Relaxed structures: GaAs

In GaAs at 4 GPa, every As atom was replaced by N or P. Each began in the structure of GaAs, and the atoms and the lattice relaxed at 4 GPa within its symmetry.

GaAs (F-43m), at 4 GPa, relaxed in PBE (VASP):
{"group": "F-43m", "cell": {"a": 5.641}, "sites": [["As", "4d", 0.25, 0.25, 0.75], ["Ga", "4a", 0, 0, 0]]}

GaN (F-43m), at 4 GPa, relaxed in PBE (VASP):
{"group": "F-43m", "cell": {"a": 4.516}, "sites": [["Ga", "4a", 0, 0, 0], ["N", "4d", 0.25, 0.25, 0.75]]}

GaP (F-43m), at 4 GPa, relaxed in PBE (VASP):
{"group": "F-43m", "cell": {"a": 5.42}, "sites": [["Ga", "4a", 0, 0, 0], ["P", "4d", 0.25, 0.25, 0.75]]}
